Relaxed structures: Pd6Ag2B

In Pd6Ag2B, every Ag atom was replaced by Mg or Cu. Each began in the structure of Pd6Ag2B, and the atoms and the lattice relaxed within its symmetry.

Pd6Ag2B (Fm-3m), relaxed in PBEsol (VASP):
{"group": "Fm-3m", "cell": {"a": 8.021}, "sites": [["Ag", "8c", 0.25, 0.25, 0.25], ["B", "4a", 0, 0, 0], ["Pd", "24e", 0, 0, 0.256]]}

Pd6Ag2B (Fm-3m), relaxed in WC (GPAW):
{"group": "Fm-3m", "cell": {"a": 8.045}, "sites": [["Ag", "8c", 0.25, 0.25, 0.25], ["B", "4a", 0, 0, 0], ["Pd", "24e", 0, 0, 0.2559]]}

Pd6Ag2B (Fm-3m), relaxed in mBEEF (VASP):
{"group": "Fm-3m", "cell": {"a": 8.077}, "sites": [["Ag", "8c", 0.25, 0.25, 0.25], ["B", "4a", 0, 0, 0], ["Pd", "24e", 0, 0, 0.2543]]}

Pd6Mg2B (Fm-3m), relaxed in mBEEF (VASP):
{"group": "Fm-3m", "cell": {"a": 8.008}, "sites": [["B", "4a", 0, 0, 0], ["Mg", "8c", 0.25, 0.25, 0.25], ["Pd", "24e", 0, 0, 0.2559]]}

Pd6Cu2B (Fm-3m), relaxed in PBEsol (VASP):
{"group": "Fm-3m", "cell": {"a": 7.861}, "sites": [["B", "4a", 0, 0, 0], ["Cu", "8c", 0.25, 0.25, 0.25], ["Pd", "24e", 0, 0, 0.2569]]}

Pd6Cu2B (Fm-3m), relaxed in WC (GPAW):
{"group": "Fm-3m", "cell": {"a": 7.886}, "sites": [["B", "4a", 0, 0, 0], ["Cu", "8c", 0.25, 0.25, 0.25], ["Pd", "24e", 0, 0, 0.2568]]}

Pd6Cu2B (Fm-3m), relaxed in mBEEF (VASP):
{"group": "Fm-3m", "cell": {"a": 7.887}, "sites": [["B", "4a", 0, 0, 0], ["Cu", "8c", 0.25, 0.25, 0.25], ["Pd", "24e", 0, 0, 0.2559]]}

Pd6Cu2B (Fm-3m), held on the lattice of Pd6Ag2B, relaxed in r2SCAN (VASP):
{"group": "Fm-3m", "cell": {"a": 8.106}, "sites": [["B", "4a", 0, 0, 0], ["Cu", "8c", 0.25, 0.25, 0.25], ["Pd", "24e", 0, 0, 0.2551]]}

Pd6Cu2B (Fm-3m), held on the lattice of Pd6Ag2B, relaxed in PBEsol (VASP):
{"group": "Fm-3m", "cell": {"a": 8.021}, "sites": [["B", "4a", 0, 0, 0], ["Cu", "8c", 0.25, 0.25, 0.25], ["Pd", "24e", 0, 0, 0.2559]]}

Pd6Cu2B (Fm-3m), held on the lattice of Pd6Ag2B, relaxed in mBEEF (VASP):
{"group": "Fm-3m", "cell": {"a": 8.078}, "sites": [["B", "4a", 0, 0, 0], ["Cu", "8c", 0.25, 0.25, 0.25], ["Pd", "24e", 0, 0, 0.2542]]}
